Relaxed structures: CsCaBr2I

In CsCaBr2I, every Cs atom was replaced by K or Rb. Each began in the structure of CsCaBr2I, and the atoms and the lattice relaxed within its symmetry.

CsCaBr2I (Pmma), relaxed in PBE (VASP):
{"group": "Pmma", "cell": {"a": 8.497, "b": 5.745, "c": 8.532}, "sites": [["Br", "2b", 0, 0.5, 0], ["Br", "2e", 0.25, 0, 0.7786], ["Ca", "2f", 0.25, 0.5, 0.7703], ["Cs", "2e", 0.25, 0, 0.2392], ["I", "2d", 0, 0.5, 0.5]]}

CsCaBr2I (Pmma), relaxed in PBEsol+D3(BJ) (GPAW):
{"group": "Pmma", "cell": {"a": 8.173, "b": 5.541, "c": 8.215}, "sites": [["Br", "2b", 0, 0.5, 0], ["Br", "2e", 0.25, 0, 0.7781], ["Ca", "2f", 0.25, 0.5, 0.7695], ["Cs", "2e", 0.25, 0, 0.2384], ["I", "2d", 0, 0.5, 0.5]]}

CsCaBr2I (Pmma), relaxed in r2SCAN+D4 (VASP):
{"group": "Pmma", "cell": {"a": 8.374, "b": 5.67, "c": 8.419}, "sites": [["Br", "2b", 0, 0.5, 0], ["Br", "2e", 0.25, 0, 0.779], ["Ca", "2f", 0.25, 0.5, 0.7699], ["Cs", "2e", 0.25, 0, 0.2379], ["I", "2d", 0, 0.5, 0.5]]}

CsCaBr2I (Pmma), relaxed in AM05 (SIESTA):
{"group": "Pmma", "cell": {"a": 8.322, "b": 5.635, "c": 8.365}, "sites": [["Br", "2b", 0, 0.5, 0], ["Br", "2e", 0.25, 0, 0.7794], ["Ca", "2f", 0.25, 0.5, 0.7697], ["Cs", "2e", 0.25, 0, 0.2372], ["I", "2d", 0, 0.5, 0.5]]}

KCaBr2I (Pmma), unstable to distortion according to a learned potential, relaxed in AM05 (SIESTA):
{"group": "Pmma", "cell": {"a": 8.304, "b": 5.58, "c": 8.308}, "sites": [["Br", "2b", 0, 0.5, 0], ["Br", "2e", 0.25, 0, 0.8], ["Ca", "2f", 0.25, 0.5, 0.7678], ["I", "2d", 0, 0.5, 0.5], ["K", "2e", 0.25, 0, 0.2103]]}

RbCaBr2I (Pmma), unstable to distortion according to a learned potential, relaxed in PBEsol+D3(BJ) (GPAW):
{"group": "Pmma", "cell": {"a": 8.156, "b": 5.511, "c": 8.198}, "sites": [["Br", "2b", 0, 0.5, 0], ["Br", "2e", 0.25, 0, 0.7901], ["Ca", "2f", 0.25, 0.5, 0.769], ["I", "2d", 0, 0.5, 0.5], ["Rb", "2e", 0.25, 0, 0.227]]}

RbCaBr2I (Pmma), unstable to distortion according to a learned potential, relaxed in r2SCAN+D4 (VASP):
{"group": "Pmma", "cell": {"a": 8.338, "b": 5.629, "c": 8.387}, "sites": [["Br", "2b", 0, 0.5, 0], ["Br", "2e", 0.25, 0, 0.7901], ["Ca", "2f", 0.25, 0.5, 0.7693], ["I", "2d", 0, 0.5, 0.5], ["Rb", "2e", 0.25, 0, 0.2251]]}

RbCaBr2I (Pmma), unstable to distortion according to a learned potential, relaxed in AM05 (SIESTA):
{"group": "Pmma", "cell": {"a": 8.311, "b": 5.602, "c": 8.331}, "sites": [["Br", "2b", 0, 0.5, 0], ["Br", "2e", 0.25, 0, 0.7908], ["Ca", "2f", 0.25, 0.5, 0.769], ["I", "2d", 0, 0.5, 0.5], ["Rb", "2e", 0.25, 0, 0.2253]]}

RbCaBr2I (Pmma), held on the lattice of CsCaBr2I, relaxed in PBE (VASP):
{"group": "Pmma", "cell": {"a": 8.497, "b": 5.745, "c": 8.532}, "sites": [["Br", "2b", 0, 0.5, 0], ["Br", "2e", 0.25, 0, 0.7903], ["Ca", "2f", 0.25, 0.5, 0.7693], ["I", "2d", 0, 0.5, 0.5], ["Rb", "2e", 0.25, 0, 0.2226]]}

RbCaBr2I (Pmma), held on the lattice of CsCaBr2I, relaxed in AM05 (SIESTA):
{"group": "Pmma", "cell": {"a": 8.322, "b": 5.635, "c": 8.365}, "sites": [["Br", "2b", 0, 0.5, 0], ["Br", "2e", 0.25, 0, 0.7909], ["Ca", "2f", 0.25, 0.5, 0.769], ["I", "2d", 0, 0.5, 0.5], ["Rb", "2e", 0.25, 0, 0.2244]]}
